Relaxed structures: LaAgIn5

In LaAgIn5, a fraction x of the In atoms was replaced by Mg. Every composition used one cell of 7 atoms with 5 of these sites, and the atoms and the lattice relaxed.

LaAgIn5 (P4/mmm), relaxed in PBEsol+D3(BJ) (VASP):
{"group": "P4/mmm", "cell": {"a": 4.727, "c": 7.467}, "sites": [["Ag", "1b", 0, 0, 0.5], ["In", "1c", 0.5, 0.5, 0], ["In", "4i", 0, 0.5, 0.2956], ["La", "1a", 0, 0, 0]]}

LaAgIn5 (P4/mmm), relaxed in TM (VASP):
{"group": "P4/mmm", "cell": {"a": 4.792, "c": 7.59}, "sites": [["Ag", "1b", 0, 0, 0.5], ["In", "1c", 0.5, 0.5, 0], ["In", "4i", 0, 0.5, 0.2972], ["La", "1a", 0, 0, 0]]}

LaAgIn5 (P4/mmm), relaxed in HSEsol (our DFT code):
{"group": "P4/mmm", "cell": {"a": 4.809, "c": 7.551}, "sites": [["Ag", "1b", 0, 0, 0.5], ["In", "1c", 0.5, 0.5, 0], ["In", "4i", 0, 0.5, 0.2971], ["La", "1a", 0, 0, 0]]}

LaAgIn5 (P4/mmm), relaxed in WC (SIESTA):
{"group": "P4/mmm", "cell": {"a": 4.843, "c": 7.553}, "sites": [["Ag", "1b", 0, 0, 0.5], ["In", "1c", 0.5, 0.5, 0], ["In", "4i", 0, 0.5, 0.2948], ["La", "1a", 0, 0, 0]]}

LaAgMgIn4 (P4/mmm), relaxed in PBEsol (our DFT code):
{"group": "P4/mmm", "cell": {"a": 4.81, "c": 7.442}, "sites": [["Ag", "1b", 0, 0, 0.5], ["In", "4i", 0, 0.5, 0.2928], ["La", "1a", 0, 0, 0], ["Mg", "1c", 0.5, 0.5, 0]]}

LaAgMgIn4 (P4/mmm), relaxed in PBEsol+D3(BJ) (VASP):
{"group": "P4/mmm", "cell": {"a": 4.726, "c": 7.359}, "sites": [["Ag", "1b", 0, 0, 0.5], ["In", "4i", 0, 0.5, 0.2923], ["La", "1a", 0, 0, 0], ["Mg", "1c", 0.5, 0.5, 0]]}

LaAgMgIn4 (P4/mmm), relaxed in HSE06 (our DFT code):
{"group": "P4/mmm", "cell": {"a": 4.878, "c": 7.512}, "sites": [["Ag", "1b", 0, 0, 0.5], ["In", "4i", 0, 0.5, 0.2934], ["La", "1a", 0, 0, 0], ["Mg", "1c", 0.5, 0.5, 0]]}

LaAgMg3In2 (P-4m2), relaxed in PBEsol (our DFT code):
{"group": "P-4m2", "cell": {"a": 4.745, "c": 7.58}, "sites": [["Ag", "1d", 0, 0, 0.5], ["In", "2g", 0, 0.5, 0.7142], ["La", "1a", 0, 0, 0], ["Mg", "1b", 0.5, 0.5, 0], ["Mg", "2g", 0, 0.5, 0.3161]]}

LaAgMg3In2 (P-4m2), relaxed in PBEsol+D3(BJ) (VASP):
{"group": "P-4m2", "cell": {"a": 4.661, "c": 7.482}, "sites": [["Ag", "1d", 0, 0, 0.5], ["In", "2g", 0, 0.5, 0.7134], ["La", "1a", 0, 0, 0], ["Mg", "1b", 0.5, 0.5, 0], ["Mg", "2g", 0, 0.5, 0.3141]]}

LaAgMg3In2 (P-4m2), relaxed in r2SCAN+SOC (our DFT code):
{"group": "P-4m2", "cell": {"a": 4.789, "c": 7.65}, "sites": [["Ag", "1d", 0, 0, 0.5], ["In", "2g", 0, 0.5, 0.7137], ["La", "1a", 0, 0, 0], ["Mg", "1b", 0.5, 0.5, 0], ["Mg", "2g", 0, 0.5, 0.3189]]}

LaAgMg3In2 (P-4m2), relaxed in TM (VASP):
{"group": "P-4m2", "cell": {"a": 4.738, "c": 7.603}, "sites": [["Ag", "1d", 0, 0, 0.5], ["In", "2g", 0, 0.5, 0.7107], ["La", "1a", 0, 0, 0], ["Mg", "1b", 0.5, 0.5, 0], ["Mg", "2g", 0, 0.5, 0.3135]]}

LaAgMg3In2 (P-4m2), relaxed in HSE06 (our DFT code):
{"group": "P-4m2", "cell": {"a": 4.79, "c": 7.692}, "sites": [["Ag", "1d", 0, 0, 0.5], ["In", "2g", 0, 0.5, 0.7131], ["La", "1a", 0, 0, 0], ["Mg", "1b", 0.5, 0.5, 0], ["Mg", "2g", 0, 0.5, 0.3168]]}

LaAgMg3In2 (P-4m2), relaxed in HSEsol (our DFT code):
{"group": "P-4m2", "cell": {"a": 4.742, "c": 7.611}, "sites": [["Ag", "1d", 0, 0, 0.5], ["In", "2g", 0, 0.5, 0.713], ["La", "1a", 0, 0, 0], ["Mg", "1b", 0.5, 0.5, 0], ["Mg", "2g", 0, 0.5, 0.3174]]}

LaAgMg3In2 (P-4m2), relaxed in WC (SIESTA):
{"group": "P-4m2", "cell": {"a": 4.765, "c": 7.606}, "sites": [["Ag", "1d", 0, 0, 0.5], ["In", "2g", 0, 0.5, 0.7141], ["La", "1a", 0, 0, 0], ["Mg", "1b", 0.5, 0.5, 0], ["Mg", "2g", 0, 0.5, 0.3135]]}

LaAgMg4In (P4/mmm), unstable to distortion according to a learned potential, relaxed in PBEsol (our DFT code):
{"group": "P4/mmm", "cell": {"a": 4.709, "c": 7.651}, "sites": [["Ag", "1b", 0, 0, 0.5], ["In", "1c", 0.5, 0.5, 0], ["La", "1a", 0, 0, 0], ["Mg", "4i", 0, 0.5, 0.3016]]}

LaAgMg4In (P4/mmm), unstable to distortion according to a learned potential, relaxed in PBEsol+D3(BJ) (VASP):
{"group": "P4/mmm", "cell": {"a": 4.637, "c": 7.502}, "sites": [["Ag", "1b", 0, 0, 0.5], ["In", "1c", 0.5, 0.5, 0], ["La", "1a", 0, 0, 0], ["Mg", "4i", 0, 0.5, 0.301]]}

LaAgMg4In (P4/mmm), unstable to distortion according to a learned potential, relaxed in HSE06 (our DFT code):
{"group": "P4/mmm", "cell": {"a": 4.762, "c": 7.734}, "sites": [["Ag", "1b", 0, 0, 0.5], ["In", "1c", 0.5, 0.5, 0], ["La", "1a", 0, 0, 0], ["Mg", "4i", 0, 0.5, 0.3021]]}

LaAgMg5 (P4/mmm), relaxed in PBEsol (our DFT code):
{"group": "P4/mmm", "cell": {"a": 4.732, "c": 7.782}, "sites": [["Ag", "1b", 0, 0, 0.5], ["La", "1a", 0, 0, 0], ["Mg", "1c", 0.5, 0.5, 0], ["Mg", "4i", 0, 0.5, 0.3029]]}

LaAgMg5 (P4/mmm), relaxed in PBEsol+D3(BJ) (VASP):
{"group": "P4/mmm", "cell": {"a": 4.647, "c": 7.654}, "sites": [["Ag", "1b", 0, 0, 0.5], ["La", "1a", 0, 0, 0], ["Mg", "1c", 0.5, 0.5, 0], ["Mg", "4i", 0, 0.5, 0.3024]]}

LaAgMg5 (P4/mmm), relaxed in r2SCAN+SOC (our DFT code):
{"group": "P4/mmm", "cell": {"a": 4.767, "c": 7.873}, "sites": [["Ag", "1b", 0, 0, 0.5], ["La", "1a", 0, 0, 0], ["Mg", "1c", 0.5, 0.5, 0], ["Mg", "4i", 0, 0.5, 0.3051]]}

LaAgMg5 (P4/mmm), relaxed in HSE06 (our DFT code):
{"group": "P4/mmm", "cell": {"a": 4.793, "c": 7.869}, "sites": [["Ag", "1b", 0, 0, 0.5], ["La", "1a", 0, 0, 0], ["Mg", "1c", 0.5, 0.5, 0], ["Mg", "4i", 0, 0.5, 0.3018]]}

LaAgMg5 (P4/mmm), relaxed in HSEsol (our DFT code):
{"group": "P4/mmm", "cell": {"a": 4.756, "c": 7.794}, "sites": [["Ag", "1b", 0, 0, 0.5], ["La", "1a", 0, 0, 0], ["Mg", "1c", 0.5, 0.5, 0], ["Mg", "4i", 0, 0.5, 0.3023]]}

LaAgMg5 (P4/mmm), relaxed in WC (SIESTA):
{"group": "P4/mmm", "cell": {"a": 4.747, "c": 7.786}, "sites": [["Ag", "1b", 0, 0, 0.5], ["La", "1a", 0, 0, 0], ["Mg", "1c", 0.5, 0.5, 0], ["Mg", "4i", 0, 0.5, 0.3011]]}
